Relaxed structures: CsMnCl3

In CsMnCl3, every Mn atom was replaced by Mg, Zn or Cd. Each began in the structure of CsMnCl3, and the atoms and the lattice relaxed within its symmetry.

CsCdCl3 (R-3m), relaxed in PBEsol (Quantum ESPRESSO):
{"group": "R-3m", "cell": {"a": 7.338, "c": 28.356}, "sites": [["Cd", "3b", 0, 0, 0.5], ["Cd", "6c", 0, 0, 0.3857], ["Cl", "9e", 0, 0.5, 0], ["Cl", "18h", 0.0076, 0.5038, 0.2236], ["Cs", "3a", 0, 0, 0], ["Cs", "6c", 0, 0, 0.2226]]}

CsCdCl3 (R-3m), held on the lattice of CsMnCl3, relaxed in PBEsol (Quantum ESPRESSO):
{"group": "R-3m", "cell": {"a": 7.173, "c": 26.724}, "sites": [["Cd", "3b", 0, 0, 0.5], ["Cd", "6c", 0, 0, 0.3871], ["Cl", "9e", 0, 0.5, 0], ["Cl", "18h", 0.0083, 0.5041, 0.7772], ["Cs", "3a", 0, 0, 0], ["Cs", "6c", 0, 0, 0.2216]]}
